Crystal record: KHgF (P4/nmm)

KHgF was built from CsHgF (P4/nmm) by replacing Cs by K.

r2SCAN: meta-GGA DFT (VASP), gave the structure
HSE06: hybrid DFT (VASP), relaxed for itself
PBEsol: plane-wave DFT (VASP), relaxed for itself
PET-MAD-S 1.6: machine-learned potential, relaxed for itself

Computing times, on virtual CPUs of a shared Intel Xeon server
Method | k-points | One run
r2SCAN (VASP) | 6×6×3 | not given
r2SCAN (GPAW) | 6×6×3 | 5.3 min on 2 CPUs
PBEsol (VASP) | 6×6×3 | not given
LMBJ (VASP) | 6×6×3 | not given
SCAN (VASP) | 6×6×3 | not given
HSE06 (VASP) | 4×4×2 | not given
B3PW91 (VASP) | 4×4×2 | not given
PET-MAD-S 1.6 | n/a | under 1 s on 1 CPU
One run is the wall time to compute the 6-atom cell from scratch, at fixed geometry with those k-points, plus any analysis of its bands, orbitals and charges, which differs between methods. Semilocal runs correct the energies, forces and stresses of HSE06 (VASP) for a coarse k-mesh, and a single run's time leaves them out.

Spin-orbit coupling is left out of the properties listed below, though the crystal holds Hg. The HSE06 k-mesh is coarse, which can put its gap about 0.05 eV off.

The crystal is tetragonal (P4/nmm). Its primitive cell in fractional coordinates:
a, b, c = 3.678, 3.678, 10.776 Å; α, β, γ = 90°, 90°, 90°
F 0.5 0 0.8823
F 0 0.5 0.1177
K 0.5 0 0.1268
K 0 0.5 0.8732
Hg 0.5 0 0.6005
Hg 0 0.5 0.3995

Property | r2SCAN | HSE06 | PBEsol | PET-MAD-S 1.6
Band gap (eV) | 1.62 | 1.90 | 1.31 | n/a
Formation energy (eV/atom) | −1.881 | −1.800 | −1.707 | −1.881
Volume per atom (Å³) | 24.30 | 27.19 | 23.48 | 24.20
Bulk modulus (GPa) | n/a | n/a | 18 | 21
Harmonic-mean electron mass (m_e) | 0.377 | n/a | 0.354 | n/a
Harmonic-mean hole mass (m_e) | 0.31 | n/a | n/a | n/a
Mean electronic permittivity | n/a | n/a | 6.18 | n/a
Shear modulus (GPa) | n/a | n/a | 8 | 7
Debye temperature from elasticity (K) | n/a | n/a | 130 | 127
Highest TO phonon at Γ (cm⁻¹) | 231 | n/a | 217 | 224

In r2SCAN the gap is indirect; the valence edge is mainly Hg s; the conduction edge is mainly Hg p. In GPAW, r2SCAN gives a band gap of 1.41 eV. Local-orbital PBEsol+D3 in the program SIESTA has no result, as it relaxes the crystal to another structure.

At 0 K, r2SCAN finds no imaginary vibration at the zone centre, though PBEsol finds a vibration that is very soft or unstable.